Relaxed structures: PtNi3

Hydrostatic pressure was applied to PtNi3. The atoms and the lattice relaxed at each pressure.

PtNi3 (Pm-3m), at 8 GPa, spin-polarized, relaxed in PBE:
{"group": "Pm-3m", "cell": {"a": 3.612}, "sites": [["Ni", "3c", 0, 0.5, 0.5], ["Pt", "1a", 0, 0, 0]]}
